Relaxed structures: TlMnCl3

In TlMnCl3, one Cl atom in 18 was replaced by O, Br or I. All runs used one cell of 30 atoms, in which the atoms and the lattice relaxed.

TlMnCl3 (Pm-3m), spin-polarized, relaxed in HSE06:
{"group": "Pm-3m", "cell": {"a": 5.052}, "sites": [["Cl", "3c", 0, 0.5, 0.5], ["Mn", "1b", 0.5, 0.5, 0.5], ["Tl", "1a", 0, 0, 0]]}

TlMnCl3 (started in Pm-3m), spin-polarized, relaxed in PBEsol:
{"group": "P4/mmm", "cell": {"a": 4.911, "c": 4.912}, "sites": [["Cl", "1c", 0.5, 0.5, 0], ["Cl", "2e", 0, 0.5, 0.5], ["Mn", "1d", 0.5, 0.5, 0.5], ["Tl", "1a", 0, 0, 0]]}

O substituting for Cl in TlMnCl3 (Pm-3m), 1 in 18, spin-polarized, relaxed in HSE06:
{"group": "Fmm2", "cell": {"a": 10.109, "b": 30.18, "c": 9.903}, "sites": [["Cl", "4a", 0, 0, 0.7805], ["Cl", "8c", 0, 0.0791, 0.5534], ["Cl", "8c", 0, 0.0812, 0.097], ["Cl", "8c", 0, 0.1608, 0.831], ["Cl", "8c", 0, 0.1704, 0.3327], ["Cl", "8c", 0, 0.2493, 0.0814], ["Cl", "8d", 0.2332, 0, 0.0743], ["Cl", "16e", 0.2487, 0.1651, 0.5808], ["Mn", "4a", 0, 0, 0.172], ["Mn", "4a", 0, 0, 0.5424], ["Mn", "8c", 0, 0.1646, 0.0856], ["Mn", "8c", 0, 0.1671, 0.5802], ["O", "4a", 0, 0, 0.3675], ["Tl", "8b", 0.25, 0.25, 0.3348], ["Tl", "16e", 0.2315, 0.0783, 0.8434]]}

O substituting for Cl in TlMnCl3 (Pm-3m), 1 in 18, spin-polarized, relaxed in PBEsol:
{"group": "Fmm2", "cell": {"a": 9.816, "b": 29.261, "c": 9.629}, "sites": [["Cl", "4a", 0, 0, 0.7906], ["Cl", "8c", 0, 0.0802, 0.0939], ["Cl", "8c", 0, 0.0802, 0.559], ["Cl", "8c", 0, 0.1615, 0.8311], ["Cl", "8c", 0, 0.1697, 0.3317], ["Cl", "8c", 0, 0.2494, 0.0809], ["Cl", "8d", 0.2365, 0, 0.0767], ["Cl", "16e", 0.2494, 0.1653, 0.5808], ["Mn", "4a", 0, 0, 0.1745], ["Mn", "4a", 0, 0, 0.5474], ["Mn", "8c", 0, 0.1643, 0.0845], ["Mn", "8c", 0, 0.1669, 0.5796], ["O", "4a", 0, 0, 0.3669], ["Tl", "8b", 0.25, 0.25, 0.3329], ["Tl", "16e", 0.2321, 0.0784, 0.8392]]}

O substituting for Cl in TlMnCl3 (Pm-3m), 1 in 18, spin-polarized, relaxed in r2SCAN:
{"group": "Fmm2", "cell": {"a": 9.996, "b": 29.846, "c": 9.798}, "sites": [["Cl", "4a", 0, 0, 0.788], ["Cl", "8c", 0, 0.0801, 0.5576], ["Cl", "8c", 0, 0.0804, 0.0963], ["Cl", "8c", 0, 0.1614, 0.8315], ["Cl", "8c", 0, 0.1697, 0.3322], ["Cl", "8c", 0, 0.2494, 0.0816], ["Cl", "8d", 0.2371, 0, 0.0748], ["Cl", "16e", 0.2492, 0.1652, 0.5813], ["Mn", "4a", 0, 0, 0.1729], ["Mn", "4a", 0, 0, 0.546], ["Mn", "8c", 0, 0.1645, 0.0849], ["Mn", "8c", 0, 0.1667, 0.5802], ["O", "4a", 0, 0, 0.368], ["Tl", "8b", 0.25, 0.25, 0.3329], ["Tl", "16e", 0.2341, 0.0786, 0.8389]]}

Br substituting for Cl in TlMnCl3 (Pm-3m), 1 in 18, spin-polarized, relaxed in HSE06:
{"group": "Fmm2", "cell": {"a": 10.089, "b": 30.261, "c": 10.241}, "sites": [["Br", "4a", 0, 0, 0.1665], ["Cl", "4a", 0, 0, 0.6665], ["Cl", "8c", 0, 0.0838, 0.4228], ["Cl", "8c", 0, 0.0838, 0.9102], ["Cl", "8c", 0, 0.1657, 0.1668], ["Cl", "8c", 0, 0.1683, 0.6666], ["Cl", "8c", 0, 0.25, 0.9166], ["Cl", "8d", 0.25, 0, 0.9164], ["Cl", "16e", 0.25, 0.1669, 0.9166], ["Mn", "4a", 0, 0, 0.4247], ["Mn", "4a", 0, 0, 0.9085], ["Mn", "8c", 0, 0.1668, 0.4172], ["Mn", "8c", 0, 0.1668, 0.9158], ["Tl", "8b", 0.25, 0.25, 0.1669], ["Tl", "16e", 0.2484, 0.0845, 0.1672]]}

Br substituting for Cl in TlMnCl3 (Pm-3m), 1 in 18, spin-polarized, relaxed in PBEsol:
{"group": "Fmm2", "cell": {"a": 9.804, "b": 29.413, "c": 9.956}, "sites": [["Br", "4a", 0, 0, 0.1666], ["Cl", "4a", 0, 0, 0.6666], ["Cl", "8c", 0, 0.0838, 0.4227], ["Cl", "8c", 0, 0.0838, 0.9105], ["Cl", "8c", 0, 0.1658, 0.1667], ["Cl", "8c", 0, 0.1682, 0.6667], ["Cl", "8c", 0, 0.25, 0.4167], ["Cl", "8d", 0.25, 0, 0.4165], ["Cl", "16e", 0.25, 0.1669, 0.9167], ["Mn", "4a", 0, 0, 0.4252], ["Mn", "4a", 0, 0, 0.908], ["Mn", "8c", 0, 0.1668, 0.4171], ["Mn", "8c", 0, 0.1668, 0.9158], ["Tl", "8b", 0.25, 0.25, 0.1668], ["Tl", "16e", 0.2484, 0.0845, 0.167]]}

Br substituting for Cl in TlMnCl3 (Pm-3m), 1 in 18, spin-polarized, relaxed in r2SCAN:
{"group": "Fmm2", "cell": {"a": 9.991, "b": 29.974, "c": 10.138}, "sites": [["Br", "4a", 0, 0, 0.1666], ["Cl", "4a", 0, 0, 0.6666], ["Cl", "8c", 0, 0.0838, 0.9097], ["Cl", "8c", 0, 0.0838, 0.4235], ["Cl", "8c", 0, 0.1657, 0.1666], ["Cl", "8c", 0, 0.1683, 0.6667], ["Cl", "8c", 0, 0.25, 0.4166], ["Cl", "8d", 0.25, 0, 0.4166], ["Cl", "16e", 0.25, 0.167, 0.4166], ["Mn", "4a", 0, 0, 0.4245], ["Mn", "4a", 0, 0, 0.9088], ["Mn", "8c", 0, 0.1668, 0.4172], ["Mn", "8c", 0, 0.1668, 0.9162], ["Tl", "8b", 0.25, 0.25, 0.1668], ["Tl", "16e", 0.2498, 0.0846, 0.6669]]}

I substituting for Cl in TlMnCl3 (Pm-3m), 1 in 18, spin-polarized, relaxed in HSE06:
{"group": "Fmm2", "cell": {"a": 10.072, "b": 30.205, "c": 10.457}, "sites": [["Cl", "4a", 0, 0, 0.6663], ["Cl", "8c", 0, 0.0846, 0.4332], ["Cl", "8c", 0, 0.0846, 0.899], ["Cl", "8c", 0, 0.1647, 0.1663], ["Cl", "8c", 0, 0.1706, 0.6665], ["Cl", "8c", 0, 0.25, 0.4161], ["Cl", "8d", 0.2499, 0, 0.916], ["Cl", "16e", 0.25, 0.1674, 0.9162], ["I", "4a", 0, 0, 0.1663], ["Mn", "4a", 0, 0, 0.433], ["Mn", "4a", 0, 0, 0.8998], ["Mn", "8c", 0, 0.167, 0.4181], ["Mn", "8c", 0, 0.167, 0.9159], ["Tl", "8b", 0.25, 0.25, 0.1679], ["Tl", "16e", 0.2465, 0.0869, 0.668]]}

I substituting for Cl in TlMnCl3 (Pm-3m), 1 in 18, spin-polarized, relaxed in PBEsol:
{"group": "Fmm2", "cell": {"a": 9.791, "b": 29.355, "c": 10.16}, "sites": [["Cl", "4a", 0, 0, 0.6664], ["Cl", "8c", 0, 0.0844, 0.4332], ["Cl", "8c", 0, 0.0845, 0.8996], ["Cl", "8c", 0, 0.1648, 0.1665], ["Cl", "8c", 0, 0.1706, 0.6665], ["Cl", "8c", 0, 0.25, 0.4163], ["Cl", "8d", 0.25, 0, 0.9163], ["Cl", "16e", 0.25, 0.1673, 0.9164], ["I", "4a", 0, 0, 0.1664], ["Mn", "4a", 0, 0, 0.4333], ["Mn", "4a", 0, 0, 0.8997], ["Mn", "8c", 0, 0.167, 0.4175], ["Mn", "8c", 0, 0.167, 0.9162], ["Tl", "8b", 0.25, 0.25, 0.1677], ["Tl", "16e", 0.2454, 0.0868, 0.6673]]}

I substituting for Cl in TlMnCl3 (Pm-3m), 1 in 18, spin-polarized, relaxed in r2SCAN:
{"group": "Fmm2", "cell": {"a": 9.98, "b": 29.914, "c": 10.345}, "sites": [["Cl", "4a", 0, 0, 0.6665], ["Cl", "8c", 0, 0.0846, 0.4338], ["Cl", "8c", 0, 0.0846, 0.8987], ["Cl", "8c", 0, 0.1648, 0.1666], ["Cl", "8c", 0, 0.1707, 0.6666], ["Cl", "8c", 0, 0.25, 0.4164], ["Cl", "8d", 0.25, 0, 0.9164], ["Cl", "16e", 0.25, 0.1675, 0.9166], ["I", "4a", 0, 0, 0.1665], ["Mn", "4a", 0, 0, 0.4327], ["Mn", "4a", 0, 0, 0.9003], ["Mn", "8c", 0, 0.167, 0.4174], ["Mn", "8c", 0, 0.167, 0.9162], ["Tl", "8b", 0.25, 0.25, 0.1672], ["Tl", "16e", 0.2442, 0.087, 0.6673]]}
